Relaxed structures: Hf2N2O

One point defect at a time was put into Hf2N2O: N vacancy; Hf vacancy; N interstitial. The perfect cell has 25 atoms. Its lattice was held, and the atoms relaxed.

A neutral N vacancy in Hf2N2O (I4/mmm), 25-atom cell, relaxed in r2SCAN (VASP):
{"group": "I-4", "cell": {"a": 8.901, "c": 10.822}, "sites": [["Hf", "4e", 0, 0, 0.18], ["Hf", "8g", 0.102, 0.7061, 0.3233], ["Hf", "8g", 0.1023, 0.6996, 0.6814], ["N", "2d", 0, 0.5, 0.75], ["N", "8g", 0.0982, 0.198, 0.7451], ["N", "8g", 0.0985, 0.207, 0.2482], ["O", "2a", 0, 0, 0], ["O", "8g", 0.1028, 0.701, 0.5022]]}

A neutral N vacancy in Hf2N2O (I4/mmm), 25-atom cell, relaxed in PBEsol (VASP):
{"group": "I-4", "cell": {"a": 8.868, "c": 10.815}, "sites": [["Hf", "4e", 0, 0, 0.1801], ["Hf", "8g", 0.1019, 0.706, 0.3235], ["Hf", "8g", 0.1025, 0.6995, 0.6816], ["N", "2d", 0, 0.5, 0.75], ["N", "8g", 0.0983, 0.1979, 0.7446], ["N", "8g", 0.0984, 0.2071, 0.2481], ["O", "2a", 0, 0, 0], ["O", "8g", 0.1026, 0.7005, 0.5024]]}

A neutral Hf vacancy in Hf2N2O (I4/mmm), 25-atom cell, spin-polarized, relaxed in r2SCAN (VASP):
{"group": "I4", "cell": {"a": 8.901, "c": 10.822}, "sites": [["Hf", "2a", 0, 0, 0.5881], ["Hf", "8c", 0.0972, 0.7017, 0.4362], ["Hf", "8c", 0.099, 0.7026, 0.0801], ["N", "4b", 0, 0.5, 0.0083], ["N", "8c", 0.102, 0.2003, 0.5084], ["N", "8c", 0.1036, 0.2082, 0.0167], ["O", "2a", 0, 0, 0.757], ["O", "8c", 0.0951, 0.7015, 0.2585]]}

A neutral Hf vacancy in Hf2N2O (I4/mmm), 25-atom cell, spin-polarized, relaxed in PBEsol (VASP):
{"group": "I4", "cell": {"a": 8.868, "c": 10.815}, "sites": [["Hf", "2a", 0, 0, 0.5837], ["Hf", "8c", 0.0983, 0.7043, 0.0805], ["Hf", "8c", 0.0994, 0.7001, 0.4368], ["N", "4b", 0, 0.5, 0.0073], ["N", "8c", 0.1002, 0.2008, 0.5066], ["N", "8c", 0.1043, 0.2091, 0.0195], ["O", "2a", 0, 0, 0.7538], ["O", "8c", 0.0982, 0.6999, 0.259]]}

A neutral N interstitial in Hf2N2O (I4/mmm), 25-atom cell, spin-polarized, relaxed in r2SCAN (VASP):
26
Lattice="-5.9708 -5.4108 -1.9903 -1.9903 5.4108 5.9708 1.9903 5.4108 -5.9708" pbc="T T T"
N -1.989 2.762 -5.154
Hf -0.058 3.539 -5.17
O -1.96 0.048 -3.174
Hf -1.971 1.975 -3.171
N -3.986 2.676 -3.165
N 0.014 2.738 -3.184
O 0.13 5.435 -1.632
Hf -0.003 7.337 -1.263
Hf -3.992 -3.405 -1.197
N -5.957 -2.582 -1.186
N -5.958 2.777 -1.196
N -1.975 2.808 -1.2
Hf -3.929 3.536 -1.198
Hf 0.037 3.556 -1.247
O -4.004 5.467 -1.174
N -2.002 8.21 -1.198
Hf -5.957 -1.88 0.85
O -1.97 0.062 0.764
Hf -1.959 2.011 0.793
N -3.975 2.724 0.773
N -0.472 6.852 0.792
Hf -5.945 1.908 0.858
O -5.82 -0.001 1.224
N -5.965 2.761 2.805
N -1.993 2.791 2.759
Hf -3.972 3.529 2.784

A neutral N interstitial in Hf2N2O (I4/mmm), 25-atom cell, spin-polarized, relaxed in PBEsol (VASP):
26
Lattice="-5.949 -5.4074 -1.983 -1.983 5.4074 5.949 1.983 5.4074 -5.949" pbc="T T T"
Hf -0.06 3.523 -5.152
N -1.981 2.751 -5.137
O -1.946 0.049 -3.165
Hf -1.961 1.976 -3.156
N -3.966 2.678 -3.154
N 0.011 2.757 -3.166
O 0.148 5.435 -1.572
Hf -0.002 7.341 -1.251
Hf -3.969 -3.407 -1.195
N -5.933 -2.6 -1.179
N -5.921 2.776 -1.192
N -1.964 2.799 -1.191
Hf -3.911 3.532 -1.192
Hf 0.041 3.548 -1.23
O -3.968 5.462 -1.175
N -1.996 8.221 -1.202
Hf -5.933 -1.889 0.84
O -1.964 0.053 0.765
Hf -5.923 1.911 0.846
Hf -1.953 1.997 0.789
N -3.959 2.716 0.77
N -0.568 6.905 0.789
O -5.793 -0.002 1.17
N -1.986 2.781 2.75
N -5.942 2.75 2.791
Hf -3.954 3.527 2.768
